Monoclinic Fe2Cu4Al5In3 from first principles

Fe2Cu4Al5In3 was modelled from FeCu2Al4 (I4/mmm) by replacing 37.5% of the Al by In in an ordered pattern.

How was it computed?
We optimised the atoms and lattice with plane-wave r2SCAN in VASP, keeping the symmetry. For comparison we relaxed it with PBEsol (VASP).

Computing times, on virtual CPUs of a shared AMD EPYC server
Method | k-points | One run
r2SCAN (VASP) | 5×6×6 | not given
r2SCAN (GPAW) | 5×6×6 | 15 min on 8 CPUs
PBEsol (VASP) | 5×6×6 | not given
PBEsol+DMFT (w2dynamics) | 6×6×6 | not given
One run is the wall time to compute the 14-atom cell from scratch, at fixed geometry with those k-points, plus any analysis of its bands, orbitals and charges, which differs between methods. DMFT's k-points and times are for primitive cells, which can have fewer atoms, and one run covers its bands and all the iterations of its loop.

r2SCAN tends to overstate a metal's moments. The spins were started parallel, and another order may lie lower. The k-mesh alone changes the proportions of a cell here by 0.9%, so axial ratios and single lattice constants are uncertain by about that much.

Where are the atoms?
{"space_group": "C2 (No. 5)", "abc_angstrom": [6.019, 12.004, 6.071], "angles": [90, 90.56, 90], "sites": [["Al", "2a", 0, 0.1389, 0], ["In", "2b", 0, 0.6317, 0.5], ["Al", "2a", 0, 0.3697, 0], ["Al", "2b", 0, 0.8733, 0.5], ["Al", "2a", 0, 0.6244, 0], ["Al", "2b", 0, 0.127, 0.5], ["In", "2a", 0, 0.8572, 0], ["In", "2b", 0, 0.3702, 0.5], ["Fe", "4c", 0.2401, 0.2461, 0.248], ["Cu", "4c", 0.2317, 0.0098, 0.2335], ["Cu", "4c", 0.2652, 0.4979, 0.2331]]}

What does the calculation predict?
Property | Method and value
Formation energy (eV/atom) | r2SCAN gives −0.039, PBEsol gives −0.070
Spin moment per atom (μB) | r2SCAN gives 0.25, PBEsol gives 0.05
Volume per atom (Å³) | r2SCAN gives 15.67, PBEsol gives 15.19

It has no band gap in r2SCAN. Dynamical mean-field theory (PBEsol+DMFT in w2dynamics; U = 6.6 eV and J = 0.82 eV on Fe d) describes the paramagnet at 600 K. Such results depend on U and J. The paramagnet is a metal whose quasiparticles are damped, so its mass enhancement is rough. It has a mass enhancement of 2.4 and unscreened d moments of up to 1.2 μB.

What is known of its stability?
At 0 K, the machine-learned potential PET-OMat-S finds no imaginary vibration at the zone centre.